BaPb3Ca4Te8 (I4/mmm)

BaPb3Ca4Te8 was derived from BaSrTe2 (P4/mmm) by replacing Sr by Ca, then replacing 75% of the Ba by Pb in an ordered pattern.

Method
HSE06: hybrid DFT (VASP), gave the structure
r2SCAN: meta-GGA DFT (VASP), relaxed for itself
PET-OMat-S: machine-learned potential, relaxed for itself

Computing times, on virtual CPUs of a shared Intel Xeon server
Method | k-points | One run
HSE06 (VASP) | 2×2×2 | not given
r2SCAN (VASP) | 4×4×4 | not given
GLLB-SC (GPAW) | 4×4×4 | 28 min on 2 CPUs
TASK (GPAW) | 4×4×4 | 42 min on 6 CPUs
B3PW91 (VASP) | 2×2×2 | not given
PET-OMat-S | n/a | under 1 s on 1 CPU
One run is the wall time to compute the 16-atom cell from scratch, at fixed geometry with those k-points, plus any analysis of its bands, orbitals and charges, which differs between methods. Semilocal runs correct the energies, forces and stresses of HSE06 (VASP) for a coarse k-mesh, and a single run's time leaves them out.

Spin-orbit coupling is left out of the properties listed below, though the crystal holds Pb and Te. The HSE06 k-mesh is coarse, which can put its gap about 0.05 eV off.

Structure
data_BaPb3Ca4Te8
_symmetry_space_group_name_H-M 'I4/mmm'
_symmetry_Int_Tables_number 139
_cell_length_a 9.241
_cell_length_b 9.241
_cell_length_c 13.072
_cell_angle_alpha 90
_cell_angle_beta 90
_cell_angle_gamma 90
loop_
_atom_site_label
_atom_site_fract_x
_atom_site_fract_y
_atom_site_fract_z
Ca1 0.25 0.25 0.25
Te1 0 0.5 0.25
Te2 0 0 0.2438
Te3 0.2437 0.2437 0
Pb1 0 0.5 0
Pb2 0 0 0
Ba1 0 0 0.5

Stability
At 0 K, PET-OMat-S finds no imaginary vibration at the zone centre. Its HSE06 energy of mixing from BaCaTe2 and PbCaTe2 in the P4/mmm structure is +6 meV/atom.

Properties
Band gap (eV): HSE06 gives 1.71, r2SCAN gives 1.57
Formation energy (eV/atom): HSE06 gives −1.323, r2SCAN gives −1.386, PET-OMat-S gives −1.179
Volume per atom (Å³): HSE06 gives 34.88, r2SCAN gives 35.11, PET-OMat-S gives 35.42
Bulk modulus (GPa): PET-OMat-S gives 36

In HSE06 the gap is direct in this ordered cell; the valence edge is mainly Te p and Pb s; the conduction edge is mainly Pb p. GLLB-SC in the program GPAW disagrees on the band gap, giving 2.17 eV.